RuRhCo2 (Cmmm)

This crystal was built from RuRhCu2 (Cmmm; itself made from Rh by substitution) by replacing Cu by Co.

PBEsol: plane-wave DFT (VASP), gave the structure
PET-OMat-S: machine-learned potential, relaxed for itself

Computing times, on virtual CPUs of a shared server
Method | k-points | One run
PBEsol (VASP) | 8×8×14 | 3.6 min on 1 CPU
PET-OMat-S | n/a | under 1 s on 1 CPU
One run is the wall time to compute the 4-atom cell from scratch, at fixed geometry with those k-points, plus any analysis of its bands, orbitals and charges, which differs between methods.

The density of states is a broadened average over interpolated bands, and can be 20% or more from the value at the Fermi level itself. In a related crystal, the spin moment per atom still moved on a denser k-mesh. The Fermi velocity is from interpolated bands, which at times puts it 10 to 20% too low. Bulk RuRhCo2 was computed with parallel spins. At its relaxed geometry under PBEsol, the lower of two antiparallel starts ends within 15 meV per magnetic atom, so the true order is left open.

The crystal is orthorhombic (Cmmm). Its primitive cell in POSCAR format:
RuRhCo2
1.0
2.586 -3.5478 0
2.586 3.5478 0
0 0 2.5761
Co Ru Rh
2 1 1
Direct
0 0.5 0
0.5 0 0
0.5 0.5 0.5
0 0 0.5

Property | Method and value
Formation energy (eV/atom) | PBEsol gives 0.127, PET-OMat-S gives 0.138
Spin moment per atom (μB) | PBEsol gives 0.47
Volume per atom (Å³) | PBEsol gives 11.82, PET-OMat-S gives 12.32
Bulk modulus (GPa) | PET-OMat-S gives 181
Density of states at E_F (states/eV per atom) | PBEsol gives 1.35
Mean Fermi velocity (10⁵ m/s) | PBEsol gives 3.6

It has no band gap in PBEsol, and the states at the Fermi level are mainly Co d and Ru d.

At 0 K, PET-OMat-S finds no imaginary vibration in a supercell of 64 atoms. In PBEsol it is unstable against its elements.